Tetragonal ZrTiAg from first principles

ZrTiAg was built from ZrTiCu (P4/nmm) by replacing Cu by Ag.

Our DFT code relaxed the cell in r2SCAN, with our DFT code's soft PAW datasets, plane waves to 500 eV, Gaussian smearing of 0.1 eV. A copy was also relaxed with the hybrid HSE06 (our DFT code).

Computing times, on virtual CPUs of a shared AMD EPYC server
Method | k-points | One run
r2SCAN (our DFT code) | 13×13×4 | 48 s on 1 CPU
r2SCAN-L (VASP) | 13×13×4 | not given
r2SCAN+SOC (our DFT code) | 13×13×4 | 2.2 min on 2 CPUs
HSE06 (our DFT code) | 11×11×3 | 34 s on 6 CPUs
One run is the wall time to compute the 6-atom cell from scratch, at fixed geometry with those k-points, plus any analysis of its bands, orbitals and charges, which differs between methods.

The plasma energy is the unscreened one, from the bands' slopes on the Fermi surface, which was sampled on a fine grid of its own, and not on the k-mesh. It is not the plasmon's energy, which is shifted by transitions between bands. Among metals that have been measured, Drude fits to optical data mostly come within 10% of such values for simple and noble metals. They are up to about 40% lower for transition metals and their compounds, and lower still for strongly correlated ones. The mean over directions is a root mean square. The resistivity is only the part that phonons cause in a perfect, ordered crystal, by the Boltzmann equation with harmonic phonons and no thermal expansion. In tests, half of 74 compounds measured 1.1 to 2 times r2SCAN's value, or 1.2 to 2.1 times PBEsol's, in part from their defects. A quarter measured more, carbides often several times as much, and a few about a third less than was computed. The mean over directions is the inverse of the mean conductivity, and is near a polycrystal's value. HSE06 tends to make a metal's bands too wide and its moments too large, so a GGA is often nearer to measurement.

The crystal is tetragonal, P4/nmm (No. 129, origin choice 1), with a = 3.107 Å, c = 11.844 Å. Its sites are Ti 2c (1/2, 0, 0.4276); Ag 2c (0, 1/2, 0.2780); Zr 2c (1/2, 0, 0.0941).

At 0 K, r2SCAN finds no imaginary vibration in a supercell of 192 atoms.

Property | r2SCAN | HSE06
Formation energy (eV/atom) | −0.070 | −0.060
Volume per atom (Å³) | 19.05 | 19.15
Resistivity from phonons at 300 K (mean over directions), in μΩ cm | 31.4 | n/a
Drude plasma energy (mean over directions), in eV | 3.53 | n/a

It has no band gap in r2SCAN, and the states at the Fermi level are mainly Zr d and Ti d. It has none in HSE06 either.